Relaxed structures: Ta2Nb4AsP5

A uniaxial stress strained Ta2Nb4AsP5 along [010]. Positive strain is tensile. Indices refer to the conventional cell of the ordered crystal (Cm). The atoms and the rest of the lattice relaxed, so that the only stress is the imposed one.

Ta2Nb4AsP5 (Cm), -2% uniaxial strain along [010], relaxed in r2SCAN (VASP):
{"group": "Cm", "cell": {"a": 12.028, "b": 3.276, "c": 10.17, "beta": 106.36}, "sites": [["As", "2a", 0.082, 0, 0.0276], ["Nb", "2a", 0.0009, 0.5, 0.5005], ["Nb", "2a", 0.2493, 0, 0.582], ["Nb", "2a", 0.251, 0, 0.2541], ["Nb", "2a", 0.4983, 0, 0.8267], ["P", "2a", 0.0836, 0, 0.3621], ["P", "2a", 0.0849, 0, 0.6937], ["P", "2a", 0.3315, 0.5, 0.1112], ["P", "2a", 0.3322, 0.5, 0.7753], ["P", "2a", 0.3337, 0.5, 0.4457], ["Ta", "2a", 0.2512, 0, 0.9141], ["Ta", "2a", 0.4971, 0, 0.1722]]}

Ta2Nb4AsP5 (Cm), -2% uniaxial strain along [010], relaxed in PBEsol (GPAW):
{"group": "Cm", "cell": {"a": 11.876, "b": 3.261, "c": 10.136, "beta": 106.52}, "sites": [["As", "2a", 0.0816, 0, 0.0273], ["Nb", "2a", 0.0011, 0.5, 0.5006], ["Nb", "2a", 0.2497, 0, 0.5821], ["Nb", "2a", 0.251, 0, 0.2543], ["Nb", "2a", 0.4988, 0, 0.8264], ["P", "2a", 0.0837, 0, 0.3628], ["P", "2a", 0.0848, 0, 0.6932], ["P", "2a", 0.3305, 0.5, 0.1115], ["P", "2a", 0.3323, 0.5, 0.7746], ["P", "2a", 0.3335, 0.5, 0.4456], ["Ta", "2a", 0.2517, 0, 0.9141], ["Ta", "2a", 0.4972, 0, 0.1727]]}

Ta2Nb4AsP5 (Cm), -1% uniaxial strain along [010], relaxed in r2SCAN (VASP):
{"group": "Cm", "cell": {"a": 11.999, "b": 3.309, "c": 10.128, "beta": 106.33}, "sites": [["As", "2a", 0.0818, 0, 0.0275], ["Nb", "2a", 0.0009, 0.5, 0.5005], ["Nb", "2a", 0.2495, 0, 0.5821], ["Nb", "2a", 0.2513, 0, 0.2542], ["Nb", "2a", 0.4982, 0, 0.8267], ["P", "2a", 0.0833, 0, 0.362], ["P", "2a", 0.0845, 0, 0.6937], ["P", "2a", 0.3316, 0.5, 0.1113], ["P", "2a", 0.3323, 0.5, 0.7753], ["P", "2a", 0.3338, 0.5, 0.4458], ["Ta", "2a", 0.2515, 0, 0.9141], ["Ta", "2a", 0.497, 0, 0.1722]]}

Ta2Nb4AsP5 (Cm), -1% uniaxial strain along [010], relaxed in PBEsol (GPAW):
{"group": "Cm", "cell": {"a": 11.846, "b": 3.295, "c": 10.09, "beta": 106.49}, "sites": [["As", "2a", 0.0812, 0, 0.0272], ["Nb", "2a", 0.0011, 0.5, 0.5005], ["Nb", "2a", 0.2499, 0, 0.5821], ["Nb", "2a", 0.2513, 0, 0.2545], ["Nb", "2a", 0.4987, 0, 0.8265], ["P", "2a", 0.0833, 0, 0.3627], ["P", "2a", 0.0844, 0, 0.6931], ["P", "2a", 0.3307, 0.5, 0.1116], ["P", "2a", 0.3323, 0.5, 0.7746], ["P", "2a", 0.3336, 0.5, 0.4458], ["Ta", "2a", 0.252, 0, 0.9142], ["Ta", "2a", 0.4972, 0, 0.1726]]}

Ta2Nb4AsP5 (Cm), +1% uniaxial strain along [010], relaxed in r2SCAN (VASP):
{"group": "Cm", "cell": {"a": 11.925, "b": 3.376, "c": 10.053, "beta": 106.29}, "sites": [["As", "2a", 0.0812, 0, 0.0274], ["Nb", "2a", 0.0007, 0.5, 0.5004], ["Nb", "2a", 0.25, 0, 0.5822], ["Nb", "2a", 0.2521, 0, 0.2547], ["Nb", "2a", 0.4978, 0, 0.8268], ["P", "2a", 0.0827, 0, 0.3616], ["P", "2a", 0.0838, 0, 0.6935], ["P", "2a", 0.332, 0.5, 0.1113], ["P", "2a", 0.3323, 0.5, 0.7752], ["P", "2a", 0.334, 0.5, 0.4458], ["Ta", "2a", 0.2523, 0, 0.9143], ["Ta", "2a", 0.4968, 0, 0.1721]]}

Ta2Nb4AsP5 (Cm), +1% uniaxial strain along [010], relaxed in PBEsol (GPAW):
{"group": "Cm", "cell": {"a": 11.787, "b": 3.361, "c": 10.006, "beta": 106.42}, "sites": [["As", "2a", 0.0806, 0, 0.027], ["Nb", "2a", 0.001, 0.5, 0.5005], ["Nb", "2a", 0.2505, 0, 0.5823], ["Nb", "2a", 0.2521, 0, 0.2549], ["Nb", "2a", 0.4984, 0, 0.8266], ["P", "2a", 0.0825, 0, 0.3622], ["P", "2a", 0.0835, 0, 0.693], ["P", "2a", 0.331, 0.5, 0.1116], ["P", "2a", 0.3324, 0.5, 0.7745], ["P", "2a", 0.3338, 0.5, 0.4458], ["Ta", "2a", 0.2528, 0, 0.9144], ["Ta", "2a", 0.4971, 0, 0.1725]]}

Ta2Nb4AsP5 (Cm), +2% uniaxial strain along [010], relaxed in r2SCAN (VASP):
{"group": "Cm", "cell": {"a": 11.897, "b": 3.409, "c": 10.021, "beta": 106.34}, "sites": [["As", "2a", 0.0809, 0, 0.0272], ["Nb", "2a", 0.0006, 0.5, 0.5002], ["Nb", "2a", 0.2502, 0, 0.5823], ["Nb", "2a", 0.2525, 0, 0.255], ["Nb", "2a", 0.4977, 0, 0.8266], ["P", "2a", 0.0824, 0, 0.3615], ["P", "2a", 0.0834, 0, 0.6935], ["P", "2a", 0.3321, 0.5, 0.1115], ["P", "2a", 0.3323, 0.5, 0.7753], ["P", "2a", 0.3341, 0.5, 0.446], ["Ta", "2a", 0.2527, 0, 0.9144], ["Ta", "2a", 0.4967, 0, 0.1719]]}

Ta2Nb4AsP5 (Cm), +2% uniaxial strain along [010], relaxed in PBEsol (GPAW):
{"group": "Cm", "cell": {"a": 11.76, "b": 3.394, "c": 9.964, "beta": 106.44}, "sites": [["As", "2a", 0.0803, 0, 0.0268], ["Nb", "2a", 0.0009, 0.5, 0.5004], ["Nb", "2a", 0.2507, 0, 0.5823], ["Nb", "2a", 0.2525, 0, 0.2552], ["Nb", "2a", 0.4982, 0, 0.8263], ["P", "2a", 0.0821, 0, 0.362], ["P", "2a", 0.0831, 0, 0.6929], ["P", "2a", 0.3313, 0.5, 0.1118], ["P", "2a", 0.3325, 0.5, 0.7746], ["P", "2a", 0.334, 0.5, 0.4461], ["Ta", "2a", 0.2533, 0, 0.9145], ["Ta", "2a", 0.4969, 0, 0.1723]]}

Ta2Nb4AsP5 (Cm), +2% uniaxial strain along [010], other dimensions held, relaxed in r2SCAN (VASP):
{"group": "Cm", "cell": {"a": 11.959, "b": 3.409, "c": 10.093, "beta": 106.29}, "sites": [["As", "2a", 0.0811, 0, 0.0274], ["Nb", "2a", 0.0006, 0.5, 0.5004], ["Nb", "2a", 0.2501, 0, 0.5822], ["Nb", "2a", 0.2524, 0, 0.2548], ["Nb", "2a", 0.4977, 0, 0.8268], ["P", "2a", 0.0825, 0, 0.3615], ["P", "2a", 0.0836, 0, 0.6935], ["P", "2a", 0.3322, 0.5, 0.1113], ["P", "2a", 0.3323, 0.5, 0.7752], ["P", "2a", 0.334, 0.5, 0.4458], ["Ta", "2a", 0.2525, 0, 0.9142], ["Ta", "2a", 0.4968, 0, 0.1721]]}

Ta2Nb4AsP5 (Cm), +2% uniaxial strain along [010], other dimensions held, relaxed in PBEsol (GPAW):
{"group": "Cm", "cell": {"a": 11.813, "b": 3.394, "c": 10.048, "beta": 106.45}, "sites": [["As", "2a", 0.0805, 0, 0.027], ["Nb", "2a", 0.001, 0.5, 0.5005], ["Nb", "2a", 0.2505, 0, 0.5823], ["Nb", "2a", 0.2524, 0, 0.2551], ["Nb", "2a", 0.4984, 0, 0.8265], ["P", "2a", 0.0823, 0, 0.3621], ["P", "2a", 0.0833, 0, 0.693], ["P", "2a", 0.3312, 0.5, 0.1117], ["P", "2a", 0.3323, 0.5, 0.7746], ["P", "2a", 0.3338, 0.5, 0.4459], ["Ta", "2a", 0.253, 0, 0.9144], ["Ta", "2a", 0.4971, 0, 0.1725]]}
